Computed properties of WRu6 (Immm)

WRu6 was modelled from WMo6 (C2/m; itself made from Mo by substitution) by replacing Mo by Ru.

Method
r2SCAN: meta-GGA DFT (VASP), gave the structure
PET-OMAD-S: machine-learned potential, relaxed for itself

Computing times, on virtual CPUs of a shared Intel Xeon server
Method | k-points | One run
r2SCAN (VASP) | 14×8×8 | 2.7 min on 8 CPUs
mBEEF (VASP) | 14×8×8 | 3.5 min on 6 CPUs
PET-OMAD-S | n/a | under 1 s on 1 CPU
One run is the wall time to compute the 7-atom cell from scratch, at fixed geometry with those k-points, plus any analysis of its bands, orbitals and charges, which differs between methods.

A machine-learned potential finds that this structure, once disturbed, distorts and gains at least 5 meV per atom. The density of states is a broadened average over interpolated bands, and can be 20% or more from the value at the Fermi level itself.

Structure
Orthorhombic, Immm (No. 71), with a = 2.695 Å, b = 4.188 Å, c = 17.479 Å
Ru 4i (0, 0, 0.4178), 4i (0, 0, 0.1438), 4j (0, 1/2, 0.2240)
W 2a (0, 0, 0)

Stability
At 0 K, PET-OMAD-S finds no imaginary vibration in a supercell of 56 atoms. In r2SCAN it is unstable against its elements.

Properties
Property | r2SCAN | PET-OMAD-S
Formation energy (eV/atom) | 0.142 | 0.135
Volume per atom (Å³) | 14.09 | 13.86
Bulk modulus (GPa) | n/a | 311
Density of states at E_F (states/eV per atom) | 0.95 | n/a

It has no band gap in r2SCAN, and the states at the Fermi level are mainly Ru d.